Relaxed structures: Bi2Sb2S3Te2Se

Sheets with different numbers of (001) layers were taken from layered Bi2Sb2S3Te2Se, stacked as in the bulk. Indices refer to the conventional cell of the ordered crystal (Cm). Each sheet stands free in vacuum, and its atoms and in-plane lattice relaxed.

A sheet of Bi2Sb2S3Te2Se (Cm), 1 layer, unstable to distortion according to a learned potential, relaxed in PBE+D3(BJ) (VASP):
10
Lattice="7.4953 -0.0363 0 -1.0519 3.8655 0 0 0 19.7367" pbc="T T F"
Se 2.656 0.723 6.458
S 6.319 1.719 6.706
Bi 0.487 0.132 8.025
Bi 3.435 3.011 8.004
S 1.49 2.481 9.698
S 4.947 1.346 9.974
Sb 3.01 0.819 11.449
Sb 6.043 3.72 11.751
Te 3.702 3.083 13.231
Te 0.128 2.111 13.493

A sheet of Bi2Sb2S3Te2Se (Cm), 2 layers, relaxed in PBE+D3(BJ) (VASP):
20
Lattice="7.5735 -0.0203 0 -1.0545 3.8753 0 0 0 28.7946" pbc="T T F"
Se 2.668 0.726 6.43
S 6.395 1.74 6.684
Bi 0.483 0.131 7.985
Bi 3.446 3.019 7.97
S 1.514 2.493 9.672
S 4.941 1.344 9.923
Sb 3.002 0.817 11.429
Sb 6.001 3.714 11.579
Te 0.154 2.123 13.214
Te 3.745 3.1 13.2
Se 2.05 0.558 15.59
S 5.728 1.559 15.928
Bi 2.873 2.863 17.116
Bi 6.398 3.822 17.216
S 0.889 2.323 18.801
S 4.322 1.176 19.086
Sb 2.382 0.648 20.563
Sb 5.432 3.559 20.855
Te 3.084 2.92 22.334
Te 7.03 1.913 22.578
